Relaxed structures from a DFT study of Na on Ta's site in Ta3N5 (Cmcm)

They can include metastable forms and reference structures, such as a clean host or a free molecule. Learned potentials proposed many of the starting structures, and made any amorphous part.

A periodic cell (N50NaTa29, charge -2), relaxed in DD-RSH-CAM:
80
Lattice="0 -10.2616 0 0 0 10.2984 -9.6807 -5.1308 0" pbc="T T T"
Ta -3.847 -11.629 0.625
N -0.004 -7.172 0.557
Ta -9.674 -6.499 0.583
Ta -5.824 -6.496 0.621
N -5.776 -12.255 0.703
Ta -7.747 -11.682 0.677
N -3.907 -7.134 0.696
Ta -1.927 -6.549 0.677
N -7.728 -7.155 0.763
N -1.945 -2.018 0.762
N -7.758 -9.81 1.209
N -3.869 -9.77 1.222
N -1.927 -4.674 1.207
N -5.818 -4.637 1.218
N 0 -0.107 1.936
Ta -5.79 -13.325 2.572
N -7.585 -12.468 2.571
Ta -7.785 -8.276 2.573
Ta -3.899 -8.197 2.573
Na -0.005 -8.217 2.571
N -5.797 -7.508 2.572
N -2.108 -7.324 2.571
Ta -1.903 -3.141 2.573
N 0 -2.718 2.568
N -3.882 -2.38 2.571
N -0.001 -0.102 3.228
N -7.747 -9.808 3.935
N -3.863 -9.77 3.925
N -1.931 -4.673 3.937
N -5.816 -4.638 3.929
N -5.776 -12.255 4.439
N -7.73 -7.153 4.379
N -3.907 -7.134 4.447
N -1.946 -2.019 4.38
Ta -7.748 -11.678 4.474
Ta -3.849 -11.628 4.526
Ta -5.827 -6.496 4.526
Ta -1.93 -6.544 4.47
N -0.004 -7.169 4.583
Ta -9.676 -6.493 4.587
Ta -7.759 -8.899 5.745
Ta -3.909 -8.874 5.743
Ta -1.932 -3.764 5.746
Ta -5.777 -3.745 5.745
N -9.679 -8.276 5.947
N -5.835 -8.288 5.946
N -3.845 -3.155 5.938
N -7.7 -13.428 5.954
Ta -0.003 -8.672 5.965
N -1.975 -8.297 5.958
N 0.001 -0.375 6.298
N -7.676 -10.728 6.366
N -3.857 -10.731 6.359
N -5.815 -5.599 6.36
N -2.015 -5.595 6.367
N -5.746 -12.893 7.723
Ta -7.573 -12.175 7.725
Ta -3.799 -12.231 7.726
N -7.777 -7.756 7.723
N -3.926 -7.773 7.724
N 0 -7.711 7.718
Ta -9.665 -7.055 7.732
Ta -5.852 -7.106 7.722
Ta -2.09 -7.043 7.722
N -1.897 -2.625 7.722
N -7.656 -10.727 9.073
N -3.848 -10.731 9.084
N -5.812 -5.6 9.081
N -2.023 -5.595 9.072
N -9.676 -5.506 9.158
N -7.702 -13.429 9.489
Ta -0.006 -8.673 9.468
N -5.835 -8.289 9.501
N -1.976 -8.297 9.488
N -3.846 -3.156 9.509
N 0.001 -3.151 9.496
Ta -7.759 -8.9 9.7
Ta -3.913 -8.875 9.698
Ta -1.934 -3.768 9.7
Ta -5.779 -3.747 9.697

A periodic cell (N50NaTa29, charge -4), relaxed in DD-RSH-CAM:
80
Lattice="0 -10.2616 0 0 0 10.2984 -9.6807 -5.1308 0" pbc="T T T"
Ta -3.858 -11.624 0.605
N 0 -6.999 0.591
Ta -9.677 -6.506 0.573
Ta -5.813 -6.494 0.61
N -5.764 -12.262 0.713
Ta -7.78 -11.667 0.673
N -3.916 -7.135 0.702
Ta -1.893 -6.539 0.675
N -7.741 -7.12 0.754
N -1.937 -1.984 0.758
N -9.679 -14.986 1.103
N -7.745 -9.777 1.218
N -3.868 -9.775 1.22
N -5.818 -4.643 1.219
N -1.945 -4.646 1.217
Ta -5.798 -13.326 2.572
N -7.575 -12.478 2.573
Na -0.004 -8.252 2.574
Ta -7.772 -8.248 2.571
Ta -3.893 -8.199 2.573
N -5.822 -7.52 2.571
N -2.116 -7.345 2.572
Ta -1.931 -3.119 2.57
N -0.001 -2.49 2.571
N -3.857 -2.398 2.57
N -7.74 -9.776 3.927
N -3.866 -9.775 3.926
N -5.816 -4.644 3.927
N -1.942 -4.645 3.929
N -9.679 -14.988 4.045
N -5.764 -12.262 4.43
N -7.741 -7.119 4.386
N -3.918 -7.135 4.44
N -1.939 -1.985 4.385
Ta -7.783 -11.667 4.476
Ta -3.86 -11.623 4.544
Ta -5.816 -6.493 4.538
Ta -1.895 -6.534 4.475
N -0.002 -6.996 4.553
Ta -9.68 -6.51 4.575
Ta -0.001 -8.917 5.699
Ta -7.742 -8.93 5.762
Ta -3.876 -8.876 5.758
Ta -1.94 -3.8 5.765
Ta -5.807 -3.748 5.756
N -7.731 -13.424 5.907
N -9.678 -8.349 5.928
N -5.816 -8.292 5.931
N -1.942 -8.297 5.913
N -3.859 -3.16 5.927
N -7.679 -10.743 6.38
N -3.866 -10.742 6.37
N -9.679 -5.64 6.42
N -5.811 -5.61 6.369
N -1.999 -5.613 6.379
N -5.795 -12.971 7.722
N -9.673 -12.869 7.723
Ta -7.744 -12.267 7.723
Ta -3.849 -12.284 7.724
N -7.734 -7.827 7.723
N -3.878 -7.843 7.723
Ta -9.666 -7.167 7.722
Ta -5.803 -7.153 7.724
Ta -1.901 -7.139 7.724
N -1.939 -2.696 7.722
N -9.676 -5.643 9.023
N -7.673 -10.745 9.065
N -3.863 -10.743 9.072
N -5.808 -5.611 9.072
N -1.994 -5.613 9.063
N -7.733 -13.427 9.537
N -9.679 -8.351 9.515
N -5.817 -8.293 9.516
N -1.942 -8.297 9.533
N -3.859 -3.162 9.518
Ta -7.745 -8.928 9.678
Ta -3.879 -8.876 9.682
Ta -0.002 -8.918 9.745
Ta -1.942 -3.801 9.677
Ta -5.81 -3.748 9.685

A periodic cell (N50NaTa29, net moment 2 μB), relaxed in DD-RSH-CAM:
80
Lattice="0 -10.2616 0 0 0 10.2984 -9.6807 -5.1308 0" pbc="T T T"
N -0.003 -7.184 0.541
Ta -9.674 -6.678 0.53
Ta -3.858 -11.626 0.626
Ta -5.813 -6.498 0.623
N -5.772 -12.253 0.703
Ta -7.734 -11.686 0.677
N -3.908 -7.136 0.697
Ta -1.938 -6.553 0.68
N -7.733 -7.139 0.782
N -1.942 -2.009 0.777
N -7.756 -9.81 1.207
N -3.872 -9.772 1.223
N -1.926 -4.676 1.206
N -5.814 -4.64 1.216
N -0.009 -10.254 1.94
N -7.579 -12.459 2.573
Ta -7.759 -8.293 2.576
Ta -3.9 -8.204 2.576
Na -0.001 -8.116 2.583
N -5.805 -7.526 2.576
N -2.111 -7.317 2.574
Ta -1.93 -3.161 2.574
Ta -5.79 -3.07 2.572
N -0.001 -2.661 2.563
N -3.873 -2.401 2.573
N -0.002 -0.055 3.141
N -7.75 -9.809 3.941
N -3.863 -9.77 3.927
N -1.925 -4.675 3.944
N -5.817 -4.635 3.93
N -5.771 -12.255 4.441
N -7.734 -7.138 4.363
N -3.911 -7.135 4.45
N -1.941 -2.006 4.366
Ta -7.735 -11.684 4.481
Ta -3.854 -11.623 4.527
Ta -1.941 -6.551 4.474
Ta -5.819 -6.489 4.529
N -0.004 -7.184 4.611
Ta -9.676 -6.635 4.591
Ta -3.912 -8.879 5.748
Ta -5.774 -3.752 5.75
Ta -7.734 -8.916 5.753
Ta -1.955 -3.781 5.754
N -5.843 -8.287 5.944
N -9.678 -8.235 5.903
N -3.837 -3.159 5.937
N -7.694 -13.429 5.968
Ta -0.006 -8.641 5.998
N -1.982 -8.301 5.971
N -9.676 -5.508 6.214
N -7.671 -10.726 6.371
N -3.852 -10.734 6.358
N -5.818 -5.603 6.363
N -2.024 -5.595 6.371
N -5.724 -12.889 7.722
Ta -7.546 -12.188 7.727
Ta -3.789 -12.222 7.724
N -7.806 -7.751 7.725
N -3.947 -7.773 7.726
N -0.001 -7.68 7.728
Ta -5.868 -7.098 7.724
Ta -2.118 -7.053 7.725
Ta -9.666 -6.998 7.716
N -1.867 -2.619 7.724
N -7.65 -10.729 9.07
N -3.843 -10.736 9.089
N -5.818 -5.603 9.089
N -2.032 -5.599 9.072
N -9.676 -5.513 9.234
N -7.697 -13.43 9.481
Ta -0.008 -8.644 9.457
N -9.678 -8.253 9.534
N -5.843 -8.291 9.506
N -1.982 -8.303 9.48
N -3.839 -3.163 9.51
Ta -7.727 -8.925 9.693
Ta -3.914 -8.881 9.698
Ta -5.777 -3.751 9.697
Ta -1.965 -3.79 9.691

A periodic cell (N50NaTa29), relaxed in r2SCAN:
80
Lattice="0 -10.2616 0 0 0 10.2984 -9.6807 -5.1308 0" pbc="T T T"
Ta -9.668 -6.784 0.496
Ta -3.868 -11.619 0.637
N -0.002 -7.183 0.553
Ta -5.795 -6.485 0.629
N -5.784 -12.243 0.705
Ta -7.749 -11.688 0.693
N -3.894 -7.125 0.699
Ta -1.923 -6.554 0.694
N -7.725 -7.085 0.787
N -1.95 -1.972 0.775
N -7.737 -9.799 1.208
N -3.876 -9.766 1.236
N -1.942 -4.669 1.209
N -5.806 -4.63 1.233
N -0.045 -10.198 1.896
N 0 -2.705 2.503
Ta -5.793 -13.32 2.58
N -7.611 -12.485 2.581
Ta -7.76 -8.276 2.577
Ta -3.896 -8.194 2.58
Na -0.006 -8.126 2.604
N -5.798 -7.507 2.582
N -2.082 -7.34 2.582
Ta -1.93 -3.144 2.572
N -3.878 -2.387 2.582
N -0.033 -0.143 3.066
N -7.748 -9.777 3.947
N -3.881 -9.753 3.92
N -5.794 -4.62 3.925
N -1.924 -4.645 3.945
N -7.766 -7.032 4.335
N -1.914 -1.915 4.344
N -5.781 -12.223 4.444
Ta -7.751 -11.67 4.474
Ta -3.861 -11.604 4.519
N -3.899 -7.105 4.453
Ta -5.81 -6.474 4.516
Ta -1.926 -6.535 4.466
N -0.003 -7.151 4.588
Ta -9.674 -6.546 4.635
Ta -7.751 -8.927 5.774
Ta -3.92 -8.87 5.758
Ta -1.937 -3.789 5.768
Ta -5.764 -3.736 5.759
N -7.702 -13.428 5.942
N -5.855 -8.275 5.912
N -1.972 -8.304 5.946
N -9.677 -8.242 5.902
N -3.824 -3.145 5.911
Ta -0.006 -8.679 5.96
N -7.707 -10.727 6.394
N -3.859 -10.725 6.372
N -5.807 -5.591 6.37
N -1.993 -5.595 6.391
N -9.673 -5.507 6.359
N -5.732 -12.917 7.717
Ta -7.583 -12.223 7.726
Ta -3.796 -12.231 7.724
N -7.791 -7.776 7.737
N -3.939 -7.802 7.717
N 0.001 -7.711 7.729
Ta -5.857 -7.103 7.717
Ta -2.079 -7.082 7.723
Ta -9.664 -7.021 7.704
N -1.878 -2.647 7.737
N -7.648 -10.75 9.062
N -3.856 -10.739 9.082
N -5.803 -5.606 9.076
N -2.032 -5.62 9.066
N -9.674 -5.55 9.251
N -7.707 -13.448 9.491
Ta -0.008 -8.691 9.476
N -9.677 -8.335 9.538
N -5.83 -8.289 9.521
N -1.972 -8.321 9.486
N -3.851 -3.167 9.521
Ta -7.704 -8.951 9.673
Ta -3.907 -8.886 9.696
Ta -5.782 -3.758 9.695
Ta -1.984 -3.811 9.674

A periodic cell (N50NaTa29, charge -2), relaxed in r2SCAN:
80
Lattice="0 -10.2616 0 0 0 10.2984 -9.6807 -5.1308 0" pbc="T T T"
Ta -3.847 -11.627 0.629
N -0.003 -7.162 0.561
Ta -9.674 -6.486 0.575
Ta -5.823 -6.496 0.624
N -5.778 -12.243 0.7
Ta -7.748 -11.679 0.68
N -3.903 -7.124 0.693
Ta -1.924 -6.547 0.679
N -7.734 -7.14 0.76
N -1.938 -2.003 0.76
N -7.759 -9.806 1.219
N -3.868 -9.769 1.232
N -1.923 -4.671 1.217
N -5.817 -4.636 1.227
N -0.001 -0.069 1.941
Ta -5.794 -13.321 2.571
N -7.607 -12.48 2.571
Ta -7.775 -8.267 2.574
Ta -3.894 -8.194 2.572
Na -0.007 -8.194 2.57
N -9.679 -7.827 2.571
N -5.794 -7.505 2.574
N -2.086 -7.334 2.571
Ta -1.909 -3.131 2.574
N -3.882 -2.378 2.571
N -0.003 -0.066 3.221
N -7.748 -9.804 3.926
N -3.863 -9.768 3.915
N -1.929 -4.669 3.928
N -5.816 -4.634 3.917
N -5.778 -12.245 4.441
N -7.736 -7.137 4.382
N -3.904 -7.124 4.45
N -1.939 -2.003 4.383
Ta -7.751 -11.676 4.47
Ta -3.848 -11.624 4.522
Ta -5.827 -6.492 4.523
Ta -1.927 -6.542 4.468
N -0.003 -7.16 4.578
Ta -9.676 -6.48 4.595
Ta -7.76 -8.902 5.745
Ta -3.909 -8.882 5.744
Ta -5.777 -3.752 5.746
Ta -1.931 -3.767 5.745
N -7.701 -13.442 5.948
N -9.679 -8.279 5.937
N -5.836 -8.298 5.938
N -3.845 -3.165 5.93
Ta -0.003 -8.685 5.956
N -1.976 -8.31 5.953
N 0 -0.378 6.313
N -7.681 -10.733 6.371
N -3.858 -10.736 6.367
N -5.813 -5.605 6.369
N -2.013 -5.6 6.372
N -5.746 -12.905 7.722
Ta -7.583 -12.19 7.725
Ta -3.799 -12.241 7.726
N -7.779 -7.771 7.723
N -3.927 -7.787 7.724
N 0 -7.71 7.718
Ta -9.666 -7.056 7.729
Ta -5.854 -7.116 7.723
Ta -2.083 -7.058 7.723
N -1.896 -2.64 7.721
N -7.66 -10.732 9.068
N -3.848 -10.736 9.077
N -5.811 -5.604 9.075
N -2.023 -5.599 9.068
N -9.676 -5.511 9.145
N -7.704 -13.443 9.496
Ta -0.007 -8.685 9.475
N -5.836 -8.3 9.508
N -1.976 -8.312 9.494
N -3.846 -3.166 9.516
N 0.001 -3.152 9.505
Ta -7.76 -8.903 9.701
Ta -3.913 -8.882 9.698
Ta -5.78 -3.752 9.695
Ta -1.933 -3.769 9.702
